Orthorhombic K7VSb4 from first principles

The starting structure is that of K7TaAs4 (Pmn21), with Ta replaced by V, and As replaced by Sb.

VASP relaxed the atoms and the lattice in PBE, with PBE PAW potentials (K_sv, V_pv, Sb), a 520 eV cutoff, Gaussian smearing of 0.1 eV and 3×3×3 k-points along the computed cell's own vectors. The spins are collinear and spin–orbit coupling is left out, so no moment has an orbital part. An atom's moment is the part within a sphere round it, so the atoms' moments needn't add up to the cell's.

Computing times, on virtual CPUs of a shared server
Method | k-points | Work | Runs | Total CPU time
PBE (VASP) | 3×3×3 | 1 cell of 24 atoms, relaxed | 3 | 2.1 h
A total includes any relaxation, mostly from another method's geometry, and further runs for band edges, spin states, other properties or references, whose cells and meshes can differ.

The PBE formation energy is against the pure elements, each relaxed by the same method, and has no fitted corrections. In a test on known compounds, such values lay typically 0.05 eV per atom from measured enthalpies, and over 0.18 in one case of ten. It doesn't show whether the crystal is stable against other compounds.

The crystal is orthorhombic, Pmn21 (No. 31), with a = 10.924 Å, b = 9.664 Å, c = 8.831 Å. These and the sites are of the conventional cell, and the computed one has 24 atoms.

Element | Site | Position | Spin moment in PBE (μB)
K | 4b | 0.2176, 0.1634, 0.2061 | 0.00
K | 4b | 0.2160, 0.5278, 0.3734 | 0.00
K | 2a | 0, 0.3308, 0.6602 | 0.00
K | 2a | 0, 0.0261, 0.8803 | 0.00
K | 2a | 0, 0.8871, 0.3891 | 0.00
V | 2a | 0, 0.6722, 0.9998 | 0.00
Sb | 2a | 0, 0.6782, 0.7045 | 0.00
Sb | 4b | 0.2985, 0.1968, 0.5931 | 0.00
Sb | 2a | 0, 0.4111, 0.0791 | 0.00

Net spin moment of the 24-atom cell: PBE gives 0.00 μB
Formation energy: PBE gives −0.352 eV/atom
Volume: PBE gives 38.84 Å³ per atom

In PBE the state given has no atom with a moment of 0.1 μB or more, and a gap at the computed k-points. Its spins started with sizes of 2.5 μB on V. The crystal was first relaxed from a start with parallel spins, and one other pattern of signs was then tried at that geometry. That ended with much the same moments as the first. An order that wasn't tried may lie lower. The relaxation kept the symmetry of the atoms and their starting spins. Any distortions of under 0.02 Å were then averaged out.